Computed properties of YSc2GaN4 (P4/mmm)

This crystal was derived from YSc2InN4 (P4/mmm; itself made from ScN by substitution) by replacing In by Ga.

We optimised the atoms and lattice with plane-wave PBE in Quantum ESPRESSO, keeping the symmetry. We then ran G0W0@PBE (VASP) on the result. For comparison we relaxed it with the machine-learned potential MACE-MPA-0.

Computing times, on virtual CPUs of a shared server
Method | k-points | One run
PBE (Quantum ESPRESSO) | 7×7×3 | 3.1 min on 1 CPU
r2SCAN (VASP) | 7×7×3 | not given
r2SCAN0 (VASP) | 4×4×2 | not given
G0W0@PBE (VASP) | 3×3×1 | not given
MACE-MPA-0 | n/a | under 1 s on 1 CPU
One run is the wall time to compute the 8-atom cell from scratch, at fixed geometry with those k-points, plus any analysis of its bands, orbitals and charges, which differs between methods.

A machine-learned potential finds that this structure, once disturbed, distorts and gains at least 15 meV per atom. The G0W0@PBE gap is rough, as its k-mesh is coarse.

The crystal is tetragonal (P4/mmm). Its primitive cell in POSCAR format:
YSc2GaN4
1.0
3.29 0 0
0 3.29 0
0 0 8.9459
N Sc Y Ga
4 2 1 1
Direct
0 0 0.2319
0.5 0.5 0.5
0 0 0.7681
0.5 0.5 0
0.5 0.5 0.2326
0.5 0.5 0.7674
0 0 0.5
0 0 0

At 0 K, PBE in the program VASP finds it unstable, with imaginary vibration at the zone centre (down to 165i cm⁻¹).

Property | PBE | G0W0@PBE | MACE-MPA-0
Band gap (eV) | 0.30 | 0.95 | n/a
Formation energy (eV/atom) | −1.301 | n/a | −1.315
Volume per atom (Å³) | 12.10 | n/a | 12.17
Bulk modulus (GPa) | 175 | n/a | 179
Harmonic-mean electron mass (m_e) | 0.222 | n/a | n/a

In PBE the gap is direct; the valence edge is mainly N p; the conduction edge is mainly Sc d and Y d. The hybrid r2SCAN0 in the program VASP disagrees on the band gap, giving 2.37 eV. Local-orbital LDA in the program SIESTA disagrees on the formation energy, giving −1.904 eV/atom.